Relaxed structures: LaPt4Pd

In LaPt4Pd, every Pt atom was replaced by Cu, Zn or Au. Each began in the structure of LaPt4Pd, and the atoms and the lattice relaxed within its symmetry.

LaPt4Pd (F-43m), relaxed in PBEsol (our DFT code):
{"group": "F-43m", "cell": {"a": 7.528}, "sites": [["La", "4a", 0, 0, 0], ["Pd", "4c", 0.25, 0.25, 0.25], ["Pt", "16e", 0.1246, 0.1246, 0.6246]]}

LaPt4Pd (F-43m), relaxed in LDA (Quantum ESPRESSO):
{"group": "F-43m", "cell": {"a": 7.47}, "sites": [["La", "4a", 0, 0, 0], ["Pd", "4c", 0.25, 0.25, 0.25], ["Pt", "16e", 0.1245, 0.1245, 0.6245]]}

LaPt4Pd (F-43m), relaxed in TM (VASP):
{"group": "F-43m", "cell": {"a": 7.539}, "sites": [["La", "4a", 0, 0, 0], ["Pd", "4c", 0.25, 0.25, 0.25], ["Pt", "16e", 0.1245, 0.1245, 0.6245]]}

LaPt4Pd (F-43m), relaxed in revTPSS (VASP):
{"group": "F-43m", "cell": {"a": 7.531}, "sites": [["La", "4a", 0, 0, 0], ["Pd", "4c", 0.25, 0.25, 0.25], ["Pt", "16e", 0.1246, 0.1246, 0.6246]]}

LaPt4Pd (F-43m), relaxed in HSE06 (our DFT code):
{"group": "F-43m", "cell": {"a": 7.574}, "sites": [["La", "4a", 0, 0, 0], ["Pd", "4c", 0.25, 0.25, 0.25], ["Pt", "16e", 0.1246, 0.1246, 0.6246]]}

LaPt4Pd (F-43m), relaxed in HISS (our DFT code):
{"group": "F-43m", "cell": {"a": 7.563}, "sites": [["La", "4a", 0, 0, 0], ["Pd", "4c", 0.25, 0.25, 0.25], ["Pt", "16e", 0.1246, 0.1246, 0.6246]]}

LaCu4Pd (F-43m), relaxed in PBEsol (our DFT code):
{"group": "F-43m", "cell": {"a": 7.108}, "sites": [["Cu", "16e", 0.1234, 0.1234, 0.6234], ["La", "4a", 0, 0, 0], ["Pd", "4c", 0.25, 0.25, 0.25]]}

LaCu4Pd (F-43m), relaxed in LDA (Quantum ESPRESSO):
{"group": "F-43m", "cell": {"a": 7.022}, "sites": [["Cu", "16e", 0.1233, 0.1233, 0.6233], ["La", "4a", 0, 0, 0], ["Pd", "4c", 0.25, 0.25, 0.25]]}

LaCu4Pd (F-43m), relaxed in TM (VASP):
{"group": "F-43m", "cell": {"a": 7.115}, "sites": [["Cu", "16e", 0.1233, 0.1233, 0.6233], ["La", "4a", 0, 0, 0], ["Pd", "4c", 0.25, 0.25, 0.25]]}

LaCu4Pd (F-43m), relaxed in revTPSS (VASP):
{"group": "F-43m", "cell": {"a": 7.12}, "sites": [["Cu", "16e", 0.1234, 0.1234, 0.6234], ["La", "4a", 0, 0, 0], ["Pd", "4c", 0.25, 0.25, 0.25]]}

LaCu4Pd (F-43m), relaxed in HSE06 (our DFT code):
{"group": "F-43m", "cell": {"a": 7.239}, "sites": [["Cu", "16e", 0.1232, 0.1232, 0.6232], ["La", "4a", 0, 0, 0], ["Pd", "4c", 0.25, 0.25, 0.25]]}

LaCu4Pd (F-43m), relaxed in HISS (our DFT code):
{"group": "F-43m", "cell": {"a": 7.244}, "sites": [["Cu", "16e", 0.1231, 0.1231, 0.6231], ["La", "4a", 0, 0, 0], ["Pd", "4c", 0.25, 0.25, 0.25]]}

LaZn4Pd (F-43m), unstable to distortion according to a learned potential, relaxed in PBEsol (our DFT code):
{"group": "F-43m", "cell": {"a": 7.429}, "sites": [["La", "4a", 0, 0, 0], ["Pd", "4c", 0.25, 0.25, 0.25], ["Zn", "16e", 0.1232, 0.1232, 0.6232]]}

LaZn4Pd (F-43m), unstable to distortion according to a learned potential, relaxed in LDA (Quantum ESPRESSO):
{"group": "F-43m", "cell": {"a": 7.33}, "sites": [["La", "4a", 0, 0, 0], ["Pd", "4c", 0.25, 0.25, 0.25], ["Zn", "16e", 0.1231, 0.1231, 0.6231]]}

LaZn4Pd (F-43m), unstable to distortion according to a learned potential, relaxed in TM (VASP):
{"group": "F-43m", "cell": {"a": 7.427}, "sites": [["La", "4a", 0, 0, 0], ["Pd", "4c", 0.25, 0.25, 0.25], ["Zn", "16e", 0.1232, 0.1232, 0.6232]]}

LaZn4Pd (F-43m), unstable to distortion according to a learned potential, relaxed in revTPSS (VASP):
{"group": "F-43m", "cell": {"a": 7.416}, "sites": [["La", "4a", 0, 0, 0], ["Pd", "4c", 0.25, 0.25, 0.25], ["Zn", "16e", 0.1232, 0.1232, 0.6232]]}

LaZn4Pd (F-43m), unstable to distortion according to a learned potential, relaxed in HSE06 (our DFT code):
{"group": "F-43m", "cell": {"a": 7.573}, "sites": [["La", "4a", 0, 0, 0], ["Pd", "4c", 0.25, 0.25, 0.25], ["Zn", "16e", 0.1231, 0.1231, 0.6231]]}

LaZn4Pd (F-43m), unstable to distortion according to a learned potential, relaxed in HISS (our DFT code):
{"group": "F-43m", "cell": {"a": 7.557}, "sites": [["La", "4a", 0, 0, 0], ["Pd", "4c", 0.25, 0.25, 0.25], ["Zn", "16e", 0.1229, 0.1229, 0.6229]]}

LaAu4Pd (F-43m), relaxed in PBEsol (our DFT code):
{"group": "F-43m", "cell": {"a": 7.745}, "sites": [["Au", "16e", 0.1242, 0.1242, 0.6242], ["La", "4a", 0, 0, 0], ["Pd", "4c", 0.25, 0.25, 0.25]]}

LaAu4Pd (F-43m), relaxed in LDA (Quantum ESPRESSO):
{"group": "F-43m", "cell": {"a": 7.674}, "sites": [["Au", "16e", 0.1243, 0.1243, 0.6243], ["La", "4a", 0, 0, 0], ["Pd", "4c", 0.25, 0.25, 0.25]]}

LaAu4Pd (F-43m), relaxed in TM (VASP):
{"group": "F-43m", "cell": {"a": 7.763}, "sites": [["Au", "16e", 0.1242, 0.1242, 0.6242], ["La", "4a", 0, 0, 0], ["Pd", "4c", 0.25, 0.25, 0.25]]}

LaAu4Pd (F-43m), relaxed in revTPSS (VASP):
{"group": "F-43m", "cell": {"a": 7.755}, "sites": [["Au", "16e", 0.1242, 0.1242, 0.6242], ["La", "4a", 0, 0, 0], ["Pd", "4c", 0.25, 0.25, 0.25]]}

LaAu4Pd (F-43m), relaxed in HSE06 (our DFT code):
{"group": "F-43m", "cell": {"a": 7.832}, "sites": [["Au", "16e", 0.1242, 0.1242, 0.6242], ["La", "4a", 0, 0, 0], ["Pd", "4c", 0.25, 0.25, 0.25]]}

LaAu4Pd (F-43m), relaxed in HISS (our DFT code):
{"group": "F-43m", "cell": {"a": 7.828}, "sites": [["Au", "16e", 0.1242, 0.1242, 0.6242], ["La", "4a", 0, 0, 0], ["Pd", "4c", 0.25, 0.25, 0.25]]}

LaCu4Pd (F-43m), held on the lattice of LaPt4Pd, relaxed in r2SCAN (our DFT code):
{"group": "F-43m", "cell": {"a": 7.593}, "sites": [["Cu", "16e", 0.122, 0.122, 0.622], ["La", "4a", 0, 0, 0], ["Pd", "4c", 0.25, 0.25, 0.25]]}

LaCu4Pd (F-43m), held on the lattice of LaPt4Pd, relaxed in PBEsol (our DFT code):
{"group": "F-43m", "cell": {"a": 7.528}, "sites": [["Cu", "16e", 0.1225, 0.1225, 0.6225], ["La", "4a", 0, 0, 0], ["Pd", "4c", 0.25, 0.25, 0.25]]}

LaCu4Pd (F-43m), held on the lattice of LaPt4Pd, relaxed in LDA (Quantum ESPRESSO):
{"group": "F-43m", "cell": {"a": 7.469}, "sites": [["Cu", "16e", 0.1222, 0.1222, 0.6222], ["La", "4a", 0, 0, 0], ["Pd", "4c", 0.25, 0.25, 0.25]]}

LaCu4Pd (F-43m), held on the lattice of LaPt4Pd, relaxed in TM (VASP):
{"group": "F-43m", "cell": {"a": 7.539}, "sites": [["Cu", "16e", 0.1223, 0.1223, 0.6223], ["La", "4a", 0, 0, 0], ["Pd", "4c", 0.25, 0.25, 0.25]]}

LaCu4Pd (F-43m), held on the lattice of LaPt4Pd, relaxed in revTPSS (VASP):
{"group": "F-43m", "cell": {"a": 7.531}, "sites": [["Cu", "16e", 0.1226, 0.1226, 0.6226], ["La", "4a", 0, 0, 0], ["Pd", "4c", 0.25, 0.25, 0.25]]}

LaCu4Pd (F-43m), held on the lattice of LaPt4Pd, relaxed in HSE06 (our DFT code):
{"group": "F-43m", "cell": {"a": 7.574}, "sites": [["Cu", "16e", 0.1227, 0.1227, 0.6227], ["La", "4a", 0, 0, 0], ["Pd", "4c", 0.25, 0.25, 0.25]]}

LaCu4Pd (F-43m), held on the lattice of LaPt4Pd, relaxed in HISS (our DFT code):
{"group": "F-43m", "cell": {"a": 7.563}, "sites": [["Cu", "16e", 0.1226, 0.1226, 0.6226], ["La", "4a", 0, 0, 0], ["Pd", "4c", 0.25, 0.25, 0.25]]}
